Relaxed structures: Y6AsSe5

One point defect at a time was put into Y6AsSe5: Se vacancy (site 2 of 3); As-on-Se antisite (site 2 of 3); O interstitial. The perfect cell has 36 atoms. Its lattice was held, and the atoms relaxed.

A neutral Se vacancy (site 2 of 3) in Y6AsSe5 (C2/m), 36-atom cell, relaxed in r2SCAN:
35
Lattice="-1.182 -6.1217 -6.6734 -1.182 6.1217 -6.6734 9.4248 0 -6.6756" pbc="T T T"
Y 3.499 -2.01 -14.985
Y 6.999 0.011 -14.969
Y 3.53 1.955 -14.976
Y 7.146 4.134 -14.959
As 4.681 -0.016 -13.365
As -2.337 -0.016 -13.33
Se 8.238 2.038 -13.329
Y 5.951 -6.11 -11.728
Y -1.155 -2.01 -11.71
Y 5.804 -1.988 -11.738
Y 2.367 -0.041 -11.728
Y -1.187 1.955 -11.72
Y 5.845 1.967 -11.731
Se 3.505 2.044 -10.054
Se 0.02 -4.078 -9.968
Se 7.066 -4.036 -10.012
Se 3.543 -2.066 -9.989
Se -0.001 0.025 -9.968
Se 7.066 -0.021 -10.012
Se 7.066 4.048 -10.012
Y 1.215 -1.979 -8.322
Y 4.622 0.035 -8.311
Y 8.287 1.967 -8.292
Y 1.211 2.052 -8.282
Y 1.158 6.08 -8.293
Se 2.354 -4.067 -6.674
Se -1.179 -2.039 -6.654
Se 5.886 -2.039 -6.695
As 2.354 0.015 -6.674
Se 5.894 2.038 -6.695
Y 3.496 2.052 -5.066
Y 3.492 -1.979 -5.026
Y 0.085 0.035 -5.037
Se 1.164 -2.066 -3.359
Se 4.708 0.025 -3.381

A neutral Se vacancy (site 2 of 3) in Y6AsSe5 (C2/m), 36-atom cell, relaxed in PBEsol:
35
Lattice="-1.1699 -6.0411 -6.5907 -1.1699 6.0411 -6.5907 9.3075 0 -6.5892" pbc="T T T"
Y 3.484 -1.988 -14.834
Y 6.93 0.017 -14.792
Y 3.48 1.954 -14.804
Y 7.034 4.068 -14.788
As -2.314 -0.016 -13.164
As 4.619 -0.016 -13.197
Y 5.852 -6.024 -11.568
Y 5.749 -1.973 -11.573
Y -1.175 1.954 -11.558
Y 5.781 1.955 -11.572
Y -1.178 -1.988 -11.527
Y 2.343 -0.013 -11.55
Se 0.011 -4.022 -9.857
Se 6.976 -3.986 -9.885
Se 3.49 -2.035 -9.876
Se -0.002 0.015 -9.858
Se 6.976 -0.018 -9.885
Se 3.464 2.019 -9.914
Se -0.015 4.006 -9.895
Se 6.976 4.004 -9.885
Y 1.191 -1.97 -8.225
Y 4.583 0.022 -8.22
Y 1.174 1.998 -8.211
Y 8.171 1.955 -8.197
Y 1.132 6.028 -8.221
Se 2.323 -4.025 -6.59
Se -1.168 -2.013 -6.575
Se 5.813 -2.013 -6.605
As 2.323 0.015 -6.59
Se -1.164 2.019 -6.572
Se 5.809 2.019 -6.608
Y 3.454 -1.97 -4.955
Y 0.062 0.022 -4.96
Y 3.471 1.998 -4.969
Se 4.648 0.015 -3.322

A neutral As-on-Se antisite (site 2 of 3) in Y6AsSe5 (C2/m), 36-atom cell, relaxed in r2SCAN:
36
Lattice="-1.182 -6.1217 -6.6734 -1.182 6.1217 -6.6734 9.4248 0 -6.6756" pbc="T T T"
Y 7.096 -4.131 -14.969
Y 6.994 -0.009 -14.973
Y 3.568 1.983 -14.963
Y 7.085 4.136 -14.962
Y 3.506 -1.991 -14.943
Y -0.041 -0.041 -14.938
Se 8.236 2.036 -13.353
Se 4.714 -4.085 -13.344
As 1.172 -2.037 -13.348
As 4.709 -0.001 -13.346
Se 4.707 4.08 -13.347
Y -1.163 -1.991 -11.752
Y 2.385 -0.041 -11.758
Y 5.865 -1.986 -11.735
Y 5.854 1.99 -11.728
Y 5.956 6.113 -11.724
Se 3.532 -6.106 -10.026
Se -0.003 -4.067 -9.997
Se 7.066 -4.053 -10.012
Se 3.538 -2.068 -10.001
Se -0.006 0.016 -9.996
Se 7.066 0.001 -10.012
Se 3.528 2.055 -10.025
Se 7.066 4.047 -10.012
Se -0.013 4.053 -10.021
Y 1.196 -1.983 -8.291
Y 4.65 0 -8.289
Y 1.234 2.037 -8.264
Se 2.354 -4.071 -6.674
Se -1.181 -2.041 -6.675
As 2.354 -0.002 -6.674
As 9.423 -0.001 -6.678
Y -0.042 -4.139 -5.059
Y 3.511 -1.983 -5.058
Y 0.057 0 -5.059
Y 3.474 2.037 -5.085

A neutral As-on-Se antisite (site 2 of 3) in Y6AsSe5 (C2/m), 36-atom cell, relaxed in PBEsol:
36
Lattice="-1.1699 -6.0411 -6.5907 -1.1699 6.0411 -6.5907 9.3075 0 -6.5892" pbc="T T T"
Y 6.995 -4.066 -14.792
Y 3.462 -1.976 -14.772
Y 6.919 -0.007 -14.798
Y 3.51 1.969 -14.788
Se 4.649 -4.031 -13.176
As 1.153 -2.01 -13.181
As 4.648 0 -13.178
Se 8.134 2.011 -13.185
Se 4.645 4.027 -13.179
Y -1.157 -1.976 -11.589
Y 5.795 -1.972 -11.573
Y 2.343 -0.032 -11.591
Y 5.788 1.975 -11.568
Y 5.863 6.034 -11.562
Se 3.484 -6.027 -9.896
Se -0.007 -4.015 -9.875
Se 6.976 -4.003 -9.885
Se 3.49 -2.038 -9.878
Se -0.008 0.014 -9.875
Se 6.976 0 -9.885
Se 3.482 2.026 -9.896
Se -0.015 4.003 -9.893
Se 6.976 4 -9.885
Y 1.174 -1.97 -8.201
Y 8.158 -1.972 -8.196
Y 4.606 0 -8.201
Y 1.204 2.012 -8.176
Y 1.132 6.009 -8.18
Se 2.323 -4.019 -6.59
Se -1.169 -2.014 -6.592
As 2.323 -0.004 -6.59
As 9.305 0 -6.591
Y -0.034 -4.072 -4.983
Y 3.472 -1.97 -4.98
Y 0.04 0 -4.98
Y 3.441 2.012 -5.004

A neutral O interstitial in Y6AsSe5 (C2/m), 36-atom cell, relaxed in r2SCAN:
37
Lattice="-1.182 -6.1217 -6.6734 -1.182 6.1217 -6.6734 9.4248 0 -6.6756" pbc="T T T"
Se 5.908 -2.037 -16.643
Y 7.132 0.219 -15.068
Y 7.222 3.881 -15.052
Y 7.101 -4.142 -14.966
Y 3.539 -1.941 -14.994
Y -0.014 0.039 -14.886
Y 3.465 2.018 -14.888
As 4.775 0.025 -13.433
As -2.364 0 -13.345
Se 1.089 2.042 -13.24
Se 8.209 2.03 -13.025
Y 5.825 -1.919 -11.774
Y 2.478 0.026 -11.8
Y 5.929 6.06 -11.763
Y -1.208 -1.958 -11.72
Y 5.738 2.01 -11.693
Y -1.22 1.978 -11.414
Se 6.742 -4.039 -10.131
Se 0.196 -0.234 -10.088
Se 0.014 -4.066 -9.993
Se 3.511 -2.071 -10.045
Se 7.091 -0.038 -9.981
Se 3.453 2.074 -9.946
O -1.213 2.018 -9.152
Y 0.918 1.985 -8.383
Y 4.634 -0.031 -8.331
Y 1.254 -2.039 -8.221
Se 5.967 -2.033 -6.765
Se -1.18 -2.056 -6.664
As 2.339 0.052 -6.713
Se 5.878 2.043 -6.714
Se 2.338 4.027 -6.709
Y 3.598 -2.013 -5.149
Y 0.083 -0.042 -5.051
Y 3.509 1.992 -5.07
Se 1.377 -1.847 -3.398
Se 4.701 0.02 -3.364

A neutral O interstitial in Y6AsSe5 (C2/m), 36-atom cell, relaxed in PBEsol:
37
Lattice="-1.1699 -6.0411 -6.5907 -1.1699 6.0411 -6.5907 9.3075 0 -6.5892" pbc="T T T"
Se 5.833 -2.003 -16.437
Y 7.044 0.196 -14.885
Y 7.122 3.85 -14.874
Y 3.491 -1.936 -14.815
Y -0.007 0.053 -14.713
Y 3.395 1.996 -14.723
As 4.709 0.033 -13.263
Se 1.082 2.017 -13.056
Se 8.094 2 -12.879
Y -1.194 -1.947 -11.569
Y 5.758 -1.905 -11.619
Y 2.436 0.006 -11.637
Y 5.832 5.975 -11.61
Y 5.676 1.992 -11.513
Y -1.212 1.967 -11.291
Se 6.663 -3.996 -9.991
Se 0.181 -0.225 -9.955
Se 0.006 -4.012 -9.875
Se 3.469 -2.039 -9.913
Se 7.002 -0.039 -9.856
Se 3.393 2.042 -9.823
O -1.198 1.997 -9.047
Y 0.916 1.967 -8.275
Y 4.593 -0.022 -8.235
Y 8.17 1.966 -8.199
Y 1.231 -2.032 -8.128
Se 5.892 -2.023 -6.687
As -1.17 -6.04 -6.589
Se -1.167 -2.025 -6.585
As 2.308 0.049 -6.63
Se 5.806 2.016 -6.621
Se 2.305 3.977 -6.629
Y 3.566 -1.974 -5.068
Y 0.066 -0.039 -4.973
Y 3.471 1.976 -4.992
Se 1.364 -1.825 -3.351
Se 4.644 0.019 -3.314
